AlGa3N3Sb (Cm)

This crystal was built from Ga4N3P (Cm; itself made from GaN by substitution) by replacing 25% of the Ga by Al in an ordered pattern, then replacing P by Sb.

The DFT code relaxed the cell in r2SCAN, with the DFT code's soft PAW datasets, plane waves to 500 eV, Gaussian smearing of 0.1 eV. A copy was also relaxed with the hybrid HSE06 and PBEsol.

Computing times, on virtual CPUs of a shared AMD EPYC server
Method | k-points | One run
r2SCAN | 12×8×12 | 3.6 min on 2 CPUs
PBEsol | 12×8×12 | 3.9 min on 1 CPU
r2SCAN (second run) | 12×8×12 | 3.5 min on 1 CPU
HSE06 | 10×7×10 | 4 min on 16 CPUs
One run is the wall time to compute the 8-atom cell from scratch, at fixed geometry with those k-points, plus any analysis of its bands, orbitals and charges, which differs between methods.

An atom moved by 0.9 Å as the cell relaxed, so its bonds may not be those that it was built with. The cell's proportions changed by 25% as it relaxed. HSE06 tends to make a metal's bands too wide and its moments too large, so a GGA is often nearer to measurement. The density of states is a broadened average over interpolated bands, and can be 20% or more from the value at the Fermi level itself.

data_AlGa3N3Sb
_symmetry_space_group_name_H-M 'Cm'
_symmetry_Int_Tables_number 8
_cell_length_a 12.752
_cell_length_b 3.303
_cell_length_c 6.895
_cell_angle_alpha 90
_cell_angle_beta 112.78
_cell_angle_gamma 90
loop_
_atom_site_label
_atom_site_fract_x
_atom_site_fract_y
_atom_site_fract_z
N1 0.7037 0 0.0588
N2 0.4394 0 0.1098
N3 0.1571 0 0.3751
Sb1 0.9323 0 0.5986
Al1 0.7112 0 0.3553
Ga1 0.9999 0 0.2861
Ga2 0.2786 0 0.0465
Ga3 0.5278 0 0.9196

Property | r2SCAN | HSE06 | PBEsol
Formation energy (eV/atom) | −0.268 | −0.193 | −0.219
Volume per atom (Å³) | 16.73 | 16.92 | 16.69
Bulk modulus (GPa) | n/a | n/a | 49
Density of states at E_F (states/eV per atom) | 0.16 | 0.15 | 0.18
Highest phonon at Γ (cm⁻¹) | 874 | 886 | 860

It has no band gap in r2SCAN. It has none in HSE06 either. The machine-learned potential SevenNet-0 has no result, as it relaxes the crystal to another structure.

At 0 K, r2SCAN finds no imaginary vibration at the zone centre.